Relaxed structures: Pt2Si

In Pt2Si, one Pt atom in 16 was replaced by In, Sb or Pb. All runs used one cell of 24 atoms, in which the atoms and the lattice relaxed.

In substituting for Pt in Pt2Si (I4/mmm), 1 in 16, relaxed in r2SCAN:
{"group": "I-4m2", "cell": {"a": 7.899, "c": 12.145}, "sites": [["In", "2d", 0, 0.5, 0.75], ["Pt", "2a", 0, 0, 0], ["Pt", "2b", 0, 0, 0.5], ["Pt", "2c", 0, 0.5, 0.25], ["Pt", "4e", 0, 0, 0.2555], ["Pt", "4f", 0, 0.5, 0.5025], ["Pt", "8g", 0.2489, 0.2489, 0.5], ["Pt", "8h", 0.2486, 0.2514, 0.75], ["Si", "8i", 0, 0.2341, 0.8799], ["Si", "8i", 0, 0.2528, 0.3754]]}

In substituting for Pt in Pt2Si (I4/mmm), 1 in 16, relaxed in PBEsol:
{"group": "I-4m2", "cell": {"a": 7.868, "c": 12.118}, "sites": [["In", "2d", 0, 0.5, 0.75], ["Pt", "2a", 0, 0, 0], ["Pt", "2b", 0, 0, 0.5], ["Pt", "2c", 0, 0.5, 0.25], ["Pt", "4e", 0, 0, 0.2559], ["Pt", "4f", 0, 0.5, 0.5027], ["Pt", "8g", 0.249, 0.249, 0.5], ["Pt", "8h", 0.2488, 0.2512, 0.75], ["Si", "8i", 0, 0.2341, 0.8796], ["Si", "8i", 0, 0.253, 0.3756]]}

In substituting for Pt in Pt2Si (I4/mmm), 1 in 16, relaxed in r2SCAN+SOC:
{"group": "I-4m2", "cell": {"a": 7.911, "c": 12.079}, "sites": [["In", "2d", 0, 0.5, 0.75], ["Pt", "2a", 0, 0, 0], ["Pt", "2b", 0, 0, 0.5], ["Pt", "2c", 0, 0.5, 0.25], ["Pt", "4e", 0, 0, 0.255], ["Pt", "4f", 0, 0.5, 0.5018], ["Pt", "8g", 0.2488, 0.2488, 0.5], ["Pt", "8h", 0.2486, 0.2514, 0.75], ["Si", "8i", 0, 0.2348, 0.88], ["Si", "8i", 0, 0.2525, 0.3751]]}

In substituting for Pt in Pt2Si (I4/mmm), 1 in 16, relaxed in HSE06:
{"group": "I-4m2", "cell": {"a": 7.854, "c": 12.213}, "sites": [["In", "2d", 0, 0.5, 0.75], ["Pt", "2a", 0, 0, 0], ["Pt", "2b", 0, 0, 0.5], ["Pt", "2c", 0, 0.5, 0.25], ["Pt", "4e", 0, 0, 0.257], ["Pt", "4f", 0, 0.5, 0.5025], ["Pt", "8g", 0.2492, 0.2492, 0.5], ["Pt", "8h", 0.2486, 0.2514, 0.75], ["Si", "8i", 0, 0.2324, 0.88], ["Si", "8i", 0, 0.2532, 0.3759]]}

Sb substituting for Pt in Pt2Si (I4/mmm), 1 in 16, relaxed in r2SCAN:
{"group": "I-4m2", "cell": {"a": 7.938, "c": 12.108}, "sites": [["Pt", "2a", 0, 0, 0], ["Pt", "2b", 0, 0, 0.5], ["Pt", "2c", 0, 0.5, 0.25], ["Pt", "4e", 0, 0, 0.2554], ["Pt", "4f", 0, 0.5, 0.502], ["Pt", "8g", 0.2489, 0.2489, 0.5], ["Pt", "8h", 0.2491, 0.2509, 0.25], ["Sb", "2d", 0, 0.5, 0.75], ["Si", "8i", 0, 0.2334, 0.8803], ["Si", "8i", 0, 0.2533, 0.3758]]}

Sb substituting for Pt in Pt2Si (I4/mmm), 1 in 16, relaxed in PBEsol:
{"group": "I-4m2", "cell": {"a": 7.909, "c": 12.079}, "sites": [["Pt", "2a", 0, 0, 0], ["Pt", "2b", 0, 0, 0.5], ["Pt", "2c", 0, 0.5, 0.25], ["Pt", "4e", 0, 0, 0.2561], ["Pt", "4f", 0, 0.5, 0.5025], ["Pt", "8g", 0.249, 0.249, 0.5], ["Pt", "8h", 0.2488, 0.2512, 0.25], ["Sb", "2d", 0, 0.5, 0.75], ["Si", "8i", 0, 0.2329, 0.8799], ["Si", "8i", 0, 0.2536, 0.376]]}

Sb substituting for Pt in Pt2Si (I4/mmm), 1 in 16, relaxed in r2SCAN+SOC:
{"group": "I-4m2", "cell": {"a": 7.942, "c": 12.066}, "sites": [["Pt", "2a", 0, 0, 0], ["Pt", "2b", 0, 0, 0.5], ["Pt", "2c", 0, 0.5, 0.25], ["Pt", "4e", 0, 0, 0.2551], ["Pt", "4f", 0, 0.5, 0.5017], ["Pt", "8g", 0.2489, 0.2489, 0.5], ["Pt", "8h", 0.2492, 0.2508, 0.25], ["Sb", "2d", 0, 0.5, 0.75], ["Si", "8i", 0, 0.2337, 0.8803], ["Si", "8i", 0, 0.2531, 0.3756]]}

Sb substituting for Pt in Pt2Si (I4/mmm), 1 in 16, relaxed in HSE06:
{"group": "I-4m2", "cell": {"a": 7.897, "c": 12.15}, "sites": [["Pt", "2a", 0, 0, 0], ["Pt", "2b", 0, 0, 0.5], ["Pt", "2c", 0, 0.5, 0.25], ["Pt", "4e", 0, 0, 0.2564], ["Pt", "4f", 0, 0.5, 0.5028], ["Pt", "8g", 0.2492, 0.2492, 0.5], ["Pt", "8h", 0.2492, 0.2508, 0.25], ["Sb", "2d", 0, 0.5, 0.75], ["Si", "8i", 0, 0.2322, 0.8802], ["Si", "8i", 0, 0.2539, 0.3762]]}

Pb substituting for Pt in Pt2Si (I4/mmm), 1 in 16, relaxed in r2SCAN:
{"group": "I-4m2", "cell": {"a": 7.939, "c": 12.184}, "sites": [["Pb", "2d", 0, 0.5, 0.75], ["Pt", "2a", 0, 0, 0], ["Pt", "2b", 0, 0, 0.5], ["Pt", "2c", 0, 0.5, 0.25], ["Pt", "4e", 0, 0, 0.2552], ["Pt", "4f", 0, 0.5, 0.0007], ["Pt", "8g", 0.249, 0.249, 0.5], ["Pt", "8h", 0.2471, 0.2529, 0.25], ["Si", "8i", 0, 0.231, 0.8812], ["Si", "8i", 0, 0.2523, 0.3758]]}

Pb substituting for Pt in Pt2Si (I4/mmm), 1 in 16, relaxed in PBEsol:
{"group": "I-4m2", "cell": {"a": 7.907, "c": 12.156}, "sites": [["Pb", "2d", 0, 0.5, 0.75], ["Pt", "2a", 0, 0, 0], ["Pt", "2b", 0, 0, 0.5], ["Pt", "2c", 0, 0.5, 0.25], ["Pt", "4e", 0, 0, 0.2558], ["Pt", "4f", 0, 0.5, 0.0002], ["Pt", "8g", 0.249, 0.249, 0.5], ["Pt", "8h", 0.247, 0.253, 0.25], ["Si", "8i", 0, 0.2308, 0.8808], ["Si", "8i", 0, 0.2526, 0.3761]]}

Pb substituting for Pt in Pt2Si (I4/mmm), 1 in 16, relaxed in r2SCAN+SOC:
{"group": "I-4m2", "cell": {"a": 7.939, "c": 12.152}, "sites": [["Pb", "2d", 0, 0.5, 0.75], ["Pt", "2a", 0, 0, 0], ["Pt", "2b", 0, 0, 0.5], ["Pt", "2c", 0, 0.5, 0.25], ["Pt", "4e", 0, 0, 0.255], ["Pt", "4f", 0, 0.5, 0.001], ["Pt", "8g", 0.249, 0.249, 0.5], ["Pt", "8h", 0.2473, 0.2527, 0.25], ["Si", "8i", 0, 0.2314, 0.8812], ["Si", "8i", 0, 0.2521, 0.3757]]}

Pb substituting for Pt in Pt2Si (I4/mmm), 1 in 16, relaxed in HSE06:
{"group": "I-4m2", "cell": {"a": 7.9, "c": 12.221}, "sites": [["Pb", "2d", 0, 0.5, 0.75], ["Pt", "2a", 0, 0, 0], ["Pt", "2b", 0, 0, 0.5], ["Pt", "2c", 0, 0.5, 0.25], ["Pt", "4e", 0, 0, 0.2563], ["Pt", "4f", 0, 0.5, 0.0006], ["Pt", "8g", 0.2492, 0.2492, 0.5], ["Pt", "8h", 0.2473, 0.2527, 0.25], ["Si", "8i", 0, 0.2297, 0.8813], ["Si", "8i", 0, 0.2526, 0.3761]]}

Pb substituting for Pt in Pt2Si (I4/mmm), 1 in 16, relaxed in HSEsol:
{"group": "I-4m2", "cell": {"a": 7.846, "c": 12.143}, "sites": [["Pb", "2d", 0, 0.5, 0.75], ["Pt", "2a", 0, 0, 0], ["Pt", "2b", 0, 0, 0.5], ["Pt", "2c", 0, 0.5, 0.25], ["Pt", "4e", 0, 0, 0.2565], ["Pt", "4f", 0, 0.5, 0.0003], ["Pt", "8g", 0.2493, 0.2493, 0.5], ["Pt", "8h", 0.2476, 0.2524, 0.25], ["Si", "8i", 0, 0.2299, 0.881], ["Si", "8i", 0, 0.2527, 0.3762]]}
